Relaxed structures: Mg4CdS5

Films of Mg4CdS5 with (11-20) faces were cut to different thicknesses. Each has the bulk's composition, and bare surfaces. Indices refer to the conventional cell of the ordered crystal (R3m). On the cubic axes of the simpler crystal in which Mg and Cd aren't told apart, (11-20) is of the type {110}. The in-plane lattice was held at the bulk's, and all atoms relaxed.

The (11-20) surface of Mg4CdS5 (R3m), 4.1 Å film, relaxed in PBE (VASP):
20
Lattice="16.7266 0.0001 0 -0.9853 6.9618 0 0 0 15.0312" pbc="T T F"
S 0.244 5.693 6.238
S 10.98 0.179 6.419
S 4.086 1.588 6.419
S 13.864 3.003 6.366
S 7.046 4.356 6.432
Mg 13.1 0.911 7.199
Mg 6.22 2.271 7.205
Cd 16.121 3.555 7.205
Mg 9.169 5.066 7.224
Mg 2.304 6.446 7.175
Cd 16.614 0.075 7.827
Mg 9.662 1.585 7.806
Mg 12.608 4.392 7.831
Mg 5.727 5.752 7.826
Mg 2.796 2.965 7.858
S 7.54 0.875 8.598
S 10.487 3.66 8.611
S 3.594 5.069 8.614
S 13.371 6.484 8.665
S 0.736 2.212 8.794

The (11-20) surface of Mg4CdS5 (R3m), 6.1 Å film, relaxed in PBE (VASP):
30
Lattice="16.7266 0.0001 0 -0.9853 6.9618 0 0 0 17.0617" pbc="T T F"
S 0.095 5.951 6.275
S 4.009 1.709 6.449
S 13.688 3.08 6.422
S 10.842 0.293 6.452
S 6.911 4.489 6.453
Mg 13.131 0.801 6.831
Mg 6.291 2.226 6.831
Cd 16.061 3.656 6.783
Mg 9.196 5.005 6.832
Mg 2.376 6.414 6.807
S 7.479 0.939 8.531
Mg 9.939 1.266 8.531
S 0.665 2.374 8.53
Mg 3.114 2.681 8.53
S 10.383 3.717 8.531
Mg 12.841 4.049 8.531
S 3.534 5.136 8.531
Mg 6.003 5.46 8.531
S 13.339 6.487 8.531
Cd -0.8 6.817 8.53
Mg 13.131 0.8 10.231
Mg 6.29 2.226 10.231
Mg 9.196 5.005 10.231
Cd 16.061 3.655 10.277
Mg 2.376 6.414 10.255
S 10.842 0.292 10.61
S 4.008 1.709 10.612
S 13.687 3.08 10.64
S 6.91 4.489 10.609
S 0.094 5.95 10.785

The (11-20) surface of Mg4CdS5 (R3m), 8.1 Å film, relaxed in PBE (VASP):
40
Lattice="16.7266 0.0001 0 -0.9853 6.9618 0 0 0 19.0922" pbc="T T F"
S 0.108 5.926 6.195
S 10.82 0.303 6.435
S 4.006 1.712 6.433
S 13.697 3.087 6.396
S 6.921 4.49 6.438
Mg 13.075 0.85 6.933
Mg 6.257 2.265 6.941
Cd 16.051 3.678 6.87
Mg 9.172 5.042 6.95
Mg 2.331 6.45 6.912
Cd -0.897 6.873 8.317
Mg 9.887 1.316 8.433
Mg 3.07 2.734 8.42
Mg 12.825 4.09 8.432
Mg 5.968 5.507 8.424
S 7.445 0.968 8.606
S 0.64 2.393 8.587
S 10.379 3.741 8.601
S 3.521 5.166 8.586
S 13.288 6.516 8.587
S 10.871 0.259 10.492
S 4.013 1.684 10.506
S 13.78 3.034 10.505
S 6.952 4.449 10.486
S 0.147 5.873 10.504
Mg 13.317 0.608 10.66
Mg 6.46 2.026 10.668
Mg 9.394 4.797 10.66
Mg 2.577 6.215 10.672
Cd -0.405 3.392 10.774
Mg 9.664 1.56 12.143
Cd 16.543 0.195 12.221
Mg 2.823 2.968 12.18
Mg 12.582 4.33 12.159
Mg 5.763 5.745 12.151
S 7.412 1.008 12.654
S 10.326 3.784 12.657
S 3.512 5.192 12.66
S 13.203 6.568 12.696
S 0.6 2.444 12.896
